Relaxed structures: GaSb

In GaSb, every Sb atom was replaced by N, P, As or Bi. Each began in the structure of GaSb, and the atoms and the lattice relaxed within its symmetry.

GaBi (F-43m), held on the lattice of GaSb, relaxed in PBE (VASP):
{"group": "F-43m", "cell": {"a": 6.218}, "sites": [["Bi", "4d", 0.25, 0.25, 0.75], ["Ga", "4a", 0, 0, 0]]}
